Relaxed structures: SnPt3S4Se4

The amount of Cl in SnPt3S4Se4 was varied, by putting it in place of one Se atom (next to 3 Pt) in cells of 48 and 12 atoms. In each cell the atoms and the lattice relaxed.

Cl substituting for Se (next to 3 Pt) in SnPt3S4Se4 (P-3m1), 6.25% Cl, relaxed in r2SCAN+D3(BJ):
{"group": "P3m1", "cell": {"a": 7.31, "c": 21.727}, "sites": [["Cl", "1a", 0, 0, 0.8224], ["Pt", "1c", "2/3", "1/3", 0.0012], ["Pt", "1c", "2/3", "1/3", 0.2362], ["Pt", "1c", "2/3", "1/3", 0.7638], ["Pt", "3d", 0.1666, 0.3333, 0.2363], ["Pt", "3d", 0.1668, 0.3335, 0.0008], ["Pt", "3d", 0.1711, 0.3423, 0.7617], ["S", "1a", 0, 0, 0.0546], ["S", "1a", 0, 0, 0.2916], ["S", "1b", "1/3", "2/3", 0.7083], ["S", "1b", "1/3", "2/3", 0.9469], ["S", "3d", 0.0009, 0.5005, 0.0548], ["S", "3d", 0.3338, 0.1669, 0.9469], ["S", "3d", 0.3359, 0.168, 0.7078], ["S", "3d", 0.5, 0, 0.2914], ["Se", "1a", 0, 0, 0.575], ["Se", "1b", "1/3", "2/3", 0.1762], ["Se", "1b", "1/3", "2/3", 0.425], ["Se", "3d", 0.0006, 0.5003, 0.575], ["Se", "3d", 0.001, 0.5005, 0.8238], ["Se", "3d", 0.3333, 0.1666, 0.1761], ["Se", "3d", 0.3336, 0.1668, 0.4252], ["Sn", "1c", "2/3", "1/3", 0.5], ["Sn", "3d", 0.1667, 0.3335, 0.5]]}

Cl substituting for Se (next to 3 Pt) in SnPt3S4Se4 (P-3m1), 6.25% Cl, relaxed in rVV10:
{"group": "P3m1", "cell": {"a": 7.484, "c": 21.308}, "sites": [["Cl", "1a", 0, 0, 0.8245], ["Pt", "1c", "2/3", "1/3", 0.0008], ["Pt", "1c", "2/3", "1/3", 0.237], ["Pt", "1c", "2/3", "1/3", 0.763], ["Pt", "3d", 0.1666, 0.3333, 0.2371], ["Pt", "3d", 0.1668, 0.3336, 0.0002], ["Pt", "3d", 0.1708, 0.3417, 0.7609], ["S", "1a", 0, 0, 0.0558], ["S", "1a", 0, 0, 0.2944], ["S", "1b", "1/3", "2/3", 0.7058], ["S", "1b", "1/3", "2/3", 0.9445], ["S", "3d", 0.0012, 0.5006, 0.0562], ["S", "3d", 0.3344, 0.1672, 0.9445], ["S", "3d", 0.3352, 0.1676, 0.7053], ["S", "3d", 0.5, 0, 0.294], ["Se", "1a", 0, 0, 0.5786], ["Se", "1b", "1/3", "2/3", 0.1748], ["Se", "1b", "1/3", "2/3", 0.422], ["Se", "3d", 0.0008, 0.5004, 0.8252], ["Se", "3d", 0.0019, 0.5009, 0.579], ["Se", "3d", 0.3332, 0.1666, 0.1747], ["Se", "3d", 0.3339, 0.1669, 0.4222], ["Sn", "1c", "2/3", "1/3", 0.5006], ["Sn", "3d", 0.1668, 0.3335, 0.5003]]}

Cl substituting for Se (next to 3 Pt) in SnPt3S4Se4 (P-3m1), 25% Cl, relaxed in r2SCAN+D3(BJ):
12
Lattice="1.8236 -3.1585 0 1.8236 3.1585 0 0 0 21.7515" pbc="T T T"
Pt 0 0 0.05
S 1.824 -1.053 1.217
Se 1.824 1.053 3.88
Pt 0 0 5.194
S 1.824 -1.053 6.395
Se 1.824 1.053 9.306
Sn 0 0 10.93
Se 1.824 -1.053 12.566
S 1.824 1.053 15.275
Pt 0 0 16.296
Cl 1.824 -1.053 17.905
S 1.824 1.053 20.62

Cl substituting for Se (next to 3 Pt) in SnPt3S4Se4 (P-3m1), 25% Cl, relaxed in rVV10:
12
Lattice="1.8665 -3.2329 0 1.8665 3.2329 0 0 0 21.3766" pbc="T T T"
Pt 0 0 0.037
S 1.867 -1.078 1.219
Se 1.867 1.078 3.766
Pt 0 0 5.101
S 1.867 -1.078 6.319
Se 1.867 1.078 9.068
Sn 0 0 10.732
Se 1.867 -1.078 12.413
S 1.867 1.078 14.995
Pt 0 0 16.048
Cl 1.867 -1.078 17.655
S 1.867 1.078 20.217
